Relaxed structures: SnGeS4

In a sheet of SnGeS4, every S atom was replaced by O, Se or Te. Each began in the structure of SnGeS4, and the atoms and the in-plane lattice relaxed within its symmetry.

A sheet of SnGeO4, relaxed in PBEsol (GPAW):
6
Lattice="3.0313 0 0 0 5.2592 0 0 0 15.4061" pbc="T T F"
O 1.516 0.986 6.705
O 0 3.418 6.719
Sn 0 0 7.703
Ge 1.516 2.63 7.703
O 0 1.841 8.687
O 1.516 4.273 8.701

A sheet of SnGeSe4, held on the lattice of SnGeS4, relaxed in PBEsol (GPAW):
6
Lattice="3.5195 0 0 0 6.1124 0 0 0 15.9227" pbc="T T F"
Se 1.76 1.103 6.339
Se 0 4.003 6.393
Sn 0 0 7.961
Ge 1.76 3.056 7.961
Se 0 2.109 9.529
Se 1.76 5.01 9.584
